Relaxed structures: HfZrC2

In HfZrC2, every Zr atom was replaced by Ti or Ta. Each began in the structure of HfZrC2, and the atoms and the lattice relaxed within its symmetry.

HfZrC2 (P4/nmm), relaxed in PBEsol (our DFT code):
{"group": "P4/nmm", "origin": 2, "cell": {"a": 3.28, "c": 9.275}, "sites": [["C", "2c", 0.25, 0.25, 0.1268], ["C", "2c", 0.25, 0.25, 0.6233], ["Hf", "2c", 0.25, 0.25, 0.376], ["Zr", "2c", 0.25, 0.25, 0.8739]]}

HfZrC2 (P4/nmm), relaxed in PBE (GPAW):
{"group": "P4/nmm", "origin": 2, "cell": {"a": 3.309, "c": 9.359}, "sites": [["C", "2c", 0.25, 0.25, 0.1262], ["C", "2c", 0.25, 0.25, 0.6239], ["Hf", "2c", 0.25, 0.25, 0.3758], ["Zr", "2c", 0.25, 0.25, 0.8742]]}

HfZrC2 (P4/nmm), relaxed in r2SCAN (our DFT code):
{"group": "P4/nmm", "origin": 2, "cell": {"a": 3.307, "c": 9.352}, "sites": [["C", "2c", 0.25, 0.25, 0.1271], ["C", "2c", 0.25, 0.25, 0.623], ["Hf", "2c", 0.25, 0.25, 0.3763], ["Zr", "2c", 0.25, 0.25, 0.8737]]}

HfTiC2 (P4/nmm), relaxed in PBEsol (our DFT code):
{"group": "P4/nmm", "origin": 2, "cell": {"a": 3.167, "c": 8.891}, "sites": [["C", "2c", 0.25, 0.25, 0.1166], ["C", "2c", 0.25, 0.25, 0.6324], ["Hf", "2c", 0.25, 0.25, 0.3685], ["Ti", "2c", 0.25, 0.25, 0.8817]]}

HfTiC2 (P4/nmm), relaxed in PBE (GPAW):
{"group": "P4/nmm", "origin": 2, "cell": {"a": 3.203, "c": 8.985}, "sites": [["C", "2c", 0.25, 0.25, 0.1163], ["C", "2c", 0.25, 0.25, 0.6325], ["Hf", "2c", 0.25, 0.25, 0.3684], ["Ti", "2c", 0.25, 0.25, 0.882]]}

HfTaC2 (P4/nmm), relaxed in PBE (GPAW):
{"group": "P4/nmm", "origin": 2, "cell": {"a": 3.229, "c": 9.116}, "sites": [["C", "2c", 0.25, 0.25, 0.1206], ["C", "2c", 0.25, 0.25, 0.6314], ["Hf", "2c", 0.25, 0.25, 0.3739], ["Ta", "2c", 0.25, 0.25, 0.8745]]}

HfTaC2 (P4/nmm), held on the lattice of HfZrC2, relaxed in PBEsol (our DFT code):
{"group": "P4/nmm", "origin": 2, "cell": {"a": 3.28, "c": 9.275}, "sites": [["C", "2c", 0.25, 0.25, 0.1201], ["C", "2c", 0.25, 0.25, 0.6326], ["Hf", "2c", 0.25, 0.25, 0.373], ["Ta", "2c", 0.25, 0.25, 0.8748]]}

HfTaC2 (P4/nmm), held on the lattice of HfZrC2, relaxed in PBE (GPAW):
{"group": "P4/nmm", "origin": 2, "cell": {"a": 3.309, "c": 9.359}, "sites": [["C", "2c", 0.25, 0.25, 0.12], ["C", "2c", 0.25, 0.25, 0.6324], ["Hf", "2c", 0.25, 0.25, 0.3725], ["Ta", "2c", 0.25, 0.25, 0.8757]]}

HfTaC2 (P4/nmm), held on the lattice of HfZrC2, relaxed in r2SCAN (our DFT code):
{"group": "P4/nmm", "origin": 2, "cell": {"a": 3.307, "c": 9.352}, "sites": [["C", "2c", 0.25, 0.25, 0.1199], ["C", "2c", 0.25, 0.25, 0.6326], ["Hf", "2c", 0.25, 0.25, 0.3721], ["Ta", "2c", 0.25, 0.25, 0.876]]}
